Relaxed structures: Cs2PuO2Cl4

In Cs2PuO2Cl4, every Cl atom was replaced by F, Br or I. Each began in the structure of Cs2PuO2Cl4, and the atoms and the lattice relaxed within its symmetry.

Cs2PuO2Cl4 (C2/m), spin-polarized, relaxed in PBEsol (VASP):
{"group": "C2/m", "cell": {"a": 11.799, "b": 7.536, "c": 5.815, "beta": 99.71}, "sites": [["Cl", "8j", 0.0991, 0.2522, 0.7944], ["Cs", "4i", 0.1648, 0.5, 0.3163], ["O", "4i", 0.1169, 0, 0.2356], ["Pu", "2a", 0, 0, 0]]}
